Relaxed structures: SiSn

In SiSn, every Sn atom was replaced by C or Ge. Each began in the structure of SiSn, and the atoms and the lattice relaxed within its symmetry.

SiSn (Amm2), relaxed in PBEsol (our DFT code):
{"group": "Amm2", "cell": {"a": 4.221, "b": 8.476, "c": 12.027}, "sites": [["Si", "2a", 0, 0, 0.3736], ["Si", "2b", 0.5, 0, 0.2612], ["Si", "4d", 0, 0.2344, 0.4938], ["Sn", "2a", 0, 0, 0.8895], ["Sn", "2b", 0.5, 0, 0.7491], ["Sn", "4e", 0.5, 0.2384, 0.1194]]}

SiSn (Amm2), relaxed in r2SCAN (our DFT code):
{"group": "Amm2", "cell": {"a": 4.241, "b": 8.505, "c": 12.062}, "sites": [["Si", "2a", 0, 0, 0.3744], ["Si", "2b", 0.5, 0, 0.2605], ["Si", "4d", 0, 0.2356, 0.494], ["Sn", "2a", 0, 0, 0.8885], ["Sn", "2b", 0.5, 0, 0.7497], ["Sn", "4e", 0.5, 0.2397, 0.1195]]}

SiSn (Amm2), relaxed in TM (VASP):
{"group": "Amm2", "cell": {"a": 4.184, "b": 8.446, "c": 12.006}, "sites": [["Si", "2a", 0, 0, 0.3724], ["Si", "2b", 0.5, 0, 0.2602], ["Si", "4d", 0, 0.2321, 0.4933], ["Sn", "2a", 0, 0, 0.8921], ["Sn", "2b", 0.5, 0, 0.7503], ["Sn", "4e", 0.5, 0.2393, 0.1192]]}

SiSn (Amm2), relaxed in MS1 (VASP):
{"group": "Amm2", "cell": {"a": 4.237, "b": 8.499, "c": 12.048}, "sites": [["Si", "2a", 0, 0, 0.3759], ["Si", "2b", 0.5, 0, 0.2622], ["Si", "4d", 0, 0.2367, 0.494], ["Sn", "2a", 0, 0, 0.886], ["Sn", "2b", 0.5, 0, 0.7482], ["Sn", "4e", 0.5, 0.2386, 0.1199]]}

SiSn (Amm2), relaxed in HSE06 (our DFT code):
{"group": "Amm2", "cell": {"a": 4.234, "b": 8.492, "c": 12.04}, "sites": [["Si", "2a", 0, 0, 0.3745], ["Si", "2b", 0.5, 0, 0.2601], ["Si", "4d", 0, 0.236, 0.4941], ["Sn", "2a", 0, 0, 0.8882], ["Sn", "2b", 0.5, 0, 0.7499], ["Sn", "4e", 0.5, 0.24, 0.1195]]}

SiSn (Amm2), relaxed in LDA (CP2K):
{"group": "Amm2", "cell": {"a": 4.174, "b": 8.359, "c": 11.838}, "sites": [["Si", "2a", 0, 0, 0.3743], ["Si", "2b", 0.5, 0, 0.2602], ["Si", "4d", 0, 0.2367, 0.4944], ["Sn", "2a", 0, 0, 0.8869], ["Sn", "2b", 0.5, 0, 0.7497], ["Sn", "4e", 0.5, 0.2405, 0.12]]}

SiC (Amm2), unstable to distortion according to a learned potential, relaxed in PBEsol (our DFT code):
{"group": "Amm2", "cell": {"a": 2.907, "b": 6.468, "c": 9.054}, "sites": [["C", "2a", 0, 0, 0.8516], ["C", "2b", 0.5, 0, 0.7464], ["C", "4e", 0.5, 0.2085, 0.6425], ["Si", "2a", 0, 0, 0.3853], ["Si", "2b", 0.5, 0, 0.1962], ["Si", "4d", 0, 0.2166, 0.0178]]}

SiC (Amm2), unstable to distortion according to a learned potential, relaxed in MS1 (VASP):
{"group": "Amm2", "cell": {"a": 2.971, "b": 6.519, "c": 9.21}, "sites": [["C", "2a", 0, 0, 0.8601], ["C", "2b", 0.5, 0, 0.7521], ["C", "4e", 0.5, 0.2276, 0.6361], ["Si", "2a", 0, 0, 0.3823], ["Si", "2b", 0.5, 0, 0.207], ["Si", "4d", 0, 0.2273, 0.0132]]}

SiC (Amm2), unstable to distortion according to a learned potential, relaxed in HSE06 (our DFT code):
{"group": "Amm2", "cell": {"a": 2.944, "b": 6.477, "c": 9.165}, "sites": [["C", "2a", 0, 0, 0.8583], ["C", "2b", 0.5, 0, 0.7506], ["C", "4e", 0.5, 0.2224, 0.6379], ["Si", "2a", 0, 0, 0.3821], ["Si", "2b", 0.5, 0, 0.2049], ["Si", "4d", 0, 0.2277, 0.0141]]}

SiC (Amm2), unstable to distortion according to a learned potential, relaxed in LDA (CP2K):
{"group": "Amm2", "cell": {"a": 2.912, "b": 6.414, "c": 9.019}, "sites": [["C", "2a", 0, 0, 0.8566], ["C", "2b", 0.5, 0, 0.7492], ["C", "4e", 0.5, 0.2159, 0.6401], ["Si", "2a", 0, 0, 0.382], ["Si", "2b", 0.5, 0, 0.2015], ["Si", "4d", 0, 0.2257, 0.0153]]}

SiGe (Amm2), relaxed in PBEsol (our DFT code):
{"group": "Amm2", "cell": {"a": 3.922, "b": 7.84, "c": 11.082}, "sites": [["Ge", "2a", 0, 0, 0.8781], ["Ge", "2b", 0.5, 0, 0.7498], ["Ge", "4e", 0.5, 0.2468, 0.1235], ["Si", "2a", 0, 0, 0.3749], ["Si", "2b", 0.5, 0, 0.2527], ["Si", "4d", 0, 0.2471, 0.4987]]}

SiGe (Amm2), relaxed in r2SCAN (our DFT code):
{"group": "Amm2", "cell": {"a": 3.925, "b": 7.848, "c": 11.095}, "sites": [["Ge", "2a", 0, 0, 0.8779], ["Ge", "2b", 0.5, 0, 0.7499], ["Ge", "4e", 0.5, 0.247, 0.1235], ["Si", "2a", 0, 0, 0.3749], ["Si", "2b", 0.5, 0, 0.2525], ["Si", "4d", 0, 0.2473, 0.4988]]}

SiGe (Amm2), relaxed in MS1 (VASP):
{"group": "Amm2", "cell": {"a": 3.908, "b": 7.83, "c": 11.107}, "sites": [["Ge", "2a", 0, 0, 0.8776], ["Ge", "2b", 0.5, 0, 0.7484], ["Ge", "4e", 0.5, 0.2455, 0.1234], ["Si", "2a", 0, 0, 0.376], ["Si", "2b", 0.5, 0, 0.2535], ["Si", "4d", 0, 0.2481, 0.4989]]}

SiGe (Amm2), relaxed in LDA (CP2K):
{"group": "Amm2", "cell": {"a": 3.879, "b": 7.755, "c": 10.961}, "sites": [["Ge", "2a", 0, 0, 0.8775], ["Ge", "2b", 0.5, 0, 0.7499], ["Ge", "4e", 0.5, 0.2474, 0.1237], ["Si", "2a", 0, 0, 0.375], ["Si", "2b", 0.5, 0, 0.2524], ["Si", "4d", 0, 0.2476, 0.4989]]}

SiGe (Amm2), held on the lattice of SiSn, relaxed in PBEsol (our DFT code):
{"group": "Amm2", "cell": {"a": 4.221, "b": 8.476, "c": 12.027}, "sites": [["Ge", "2a", 0, 0, 0.8778], ["Ge", "2b", 0.5, 0, 0.7501], ["Ge", "4e", 0.5, 0.2476, 0.1235], ["Si", "2a", 0, 0, 0.3753], ["Si", "2b", 0.5, 0, 0.2527], ["Si", "4d", 0, 0.2475, 0.4985]]}

SiGe (Amm2), held on the lattice of SiSn, relaxed in r2SCAN (our DFT code):
{"group": "Amm2", "cell": {"a": 4.241, "b": 8.507, "c": 12.062}, "sites": [["Ge", "2a", 0, 0, 0.8777], ["Ge", "2b", 0.5, 0, 0.7501], ["Ge", "4e", 0.5, 0.2477, 0.1236], ["Si", "2a", 0, 0, 0.3753], ["Si", "2b", 0.5, 0, 0.2525], ["Si", "4d", 0, 0.2477, 0.4986]]}

SiGe (Amm2), held on the lattice of SiSn, relaxed in MS1 (VASP):
{"group": "Amm2", "cell": {"a": 4.235, "b": 8.501, "c": 12.048}, "sites": [["Ge", "2a", 0, 0, 0.8781], ["Ge", "2b", 0.5, 0, 0.7523], ["Ge", "4e", 0.5, 0.2497, 0.1243], ["Si", "2a", 0, 0, 0.3736], ["Si", "2b", 0.5, 0, 0.2515], ["Si", "4d", 0, 0.2458, 0.498]]}

SiGe (Amm2), held on the lattice of SiSn, relaxed in HSE06 (our DFT code):
{"group": "Amm2", "cell": {"a": 4.235, "b": 8.492, "c": 12.039}, "sites": [["Ge", "2a", 0, 0, 0.8777], ["Ge", "2b", 0.5, 0, 0.7501], ["Ge", "4e", 0.5, 0.2477, 0.1236], ["Si", "2a", 0, 0, 0.3753], ["Si", "2b", 0.5, 0, 0.2526], ["Si", "4d", 0, 0.2476, 0.4986]]}

SiGe (Amm2), held on the lattice of SiSn, relaxed in LDA (CP2K):
{"group": "Amm2", "cell": {"a": 4.173, "b": 8.359, "c": 11.839}, "sites": [["Ge", "2a", 0, 0, 0.8774], ["Ge", "2b", 0.5, 0, 0.7501], ["Ge", "4e", 0.5, 0.2479, 0.1237], ["Si", "2a", 0, 0, 0.3753], ["Si", "2b", 0.5, 0, 0.2524], ["Si", "4d", 0, 0.2478, 0.4987]]}
